Relaxed structures: WPt2Cu

In WPt2Cu, a fraction x of the W atoms was replaced by Mo. Every composition used one cell of 12 atoms with 3 of these sites, and the atoms and the lattice relaxed.

WPt2Cu (Cmmm), relaxed in r2SCAN (our DFT code):
{"group": "Cmmm", "cell": {"a": 3.925, "b": 3.93, "c": 7.453}, "sites": [["Cu", "2d", 0, 0, 0.5], ["Pt", "4l", 0, 0.5, 0.2562], ["W", "2a", 0, 0, 0]]}

WPt2Cu (Cmmm), relaxed in PBEsol (our DFT code):
{"group": "Cmmm", "cell": {"a": 3.906, "b": 3.91, "c": 7.424}, "sites": [["Cu", "2d", 0, 0, 0.5], ["Pt", "4l", 0, 0.5, 0.2564], ["W", "2a", 0, 0, 0]]}

WPt2Cu (Cmmm), relaxed in optPBE-vdW (VASP):
{"group": "Cmmm", "cell": {"a": 3.977, "b": 3.983, "c": 7.542}, "sites": [["Cu", "2d", 0, 0, 0.5], ["Pt", "4l", 0, 0.5, 0.2541], ["W", "2a", 0, 0, 0]]}

MoW2Pt6Cu3 (Cmmm), relaxed in PBEsol (our DFT code):
{"group": "Cmmm", "cell": {"a": 3.902, "b": 11.689, "c": 7.437}, "sites": [["Cu", "2d", 0, 0, 0.5], ["Cu", "4j", 0, 0.333, 0.5], ["Mo", "2a", 0, 0, 0], ["Pt", "4l", 0, 0.5, 0.2571], ["Pt", "8n", 0, 0.1668, 0.2561], ["W", "4i", 0, 0.3343, 0]]}

MoW2Pt6Cu3 (Cmmm), relaxed in optPBE-vdW (VASP):
{"group": "Cmmm", "cell": {"a": 3.974, "b": 11.898, "c": 7.559}, "sites": [["Cu", "2d", 0, 0, 0.5], ["Cu", "4j", 0, 0.333, 0.5], ["Mo", "2a", 0, 0, 0], ["Pt", "4l", 0, 0.5, 0.2549], ["Pt", "8n", 0, 0.1668, 0.2539], ["W", "4i", 0, 0.3342, 0]]}

Mo2WPt6Cu3 (Cmmm), relaxed in PBEsol (our DFT code):
{"group": "Cmmm", "cell": {"a": 3.895, "b": 11.664, "c": 7.448}, "sites": [["Cu", "2d", 0, 0, 0.5], ["Cu", "4j", 0, 0.3337, 0.5], ["Mo", "4i", 0, 0.3323, 0], ["Pt", "4l", 0, 0.5, 0.2557], ["Pt", "8n", 0, 0.1666, 0.2569], ["W", "2a", 0, 0, 0]]}

Mo2WPt6Cu3 (Cmmm), relaxed in optPBE-vdW (VASP):
{"group": "Cmmm", "cell": {"a": 3.966, "b": 11.875, "c": 7.572}, "sites": [["Cu", "2d", 0, 0, 0.5], ["Cu", "4j", 0, 0.3337, 0.5], ["Mo", "4i", 0, 0.3323, 0], ["Pt", "4l", 0, 0.5, 0.2536], ["Pt", "8n", 0, 0.1665, 0.2548], ["W", "2a", 0, 0, 0]]}

MoPt2Cu (Cmmm), relaxed in r2SCAN (our DFT code):
{"group": "Cmmm", "cell": {"a": 3.901, "b": 3.908, "c": 7.494}, "sites": [["Cu", "2d", 0, 0, 0.5], ["Mo", "2a", 0, 0, 0], ["Pt", "4l", 0, 0.5, 0.2569]]}

MoPt2Cu (Cmmm), relaxed in PBEsol (our DFT code):
{"group": "Cmmm", "cell": {"a": 3.881, "b": 3.887, "c": 7.457}, "sites": [["Cu", "2d", 0, 0, 0.5], ["Mo", "2a", 0, 0, 0], ["Pt", "4l", 0, 0.5, 0.2566]]}

MoPt2Cu (Cmmm), relaxed in optPBE-vdW (VASP):
{"group": "Cmmm", "cell": {"a": 3.951, "b": 3.958, "c": 7.586}, "sites": [["Cu", "2d", 0, 0, 0.5], ["Mo", "2a", 0, 0, 0], ["Pt", "4l", 0, 0.5, 0.2545]]}
